Relaxed structures: Pt8In2Te

In Pt8In2Te, every In atom was replaced by Al, Ga or Bi. Each began in the structure of Pt8In2Te, and the atoms and the lattice relaxed within its symmetry.

Pt8Al2Te (P4/mmm), held on the lattice of Pt8In2Te, relaxed in PBEsol (VASP):
{"group": "P4/mmm", "cell": {"a": 4.012, "c": 11.514}, "sites": [["Al", "2h", 0.5, 0.5, 0.167], ["Pt", "2f", 0, 0.5, 0], ["Pt", "2g", 0, 0, 0.165], ["Pt", "4i", 0, 0.5, 0.3297], ["Te", "1b", 0, 0, 0.5]]}
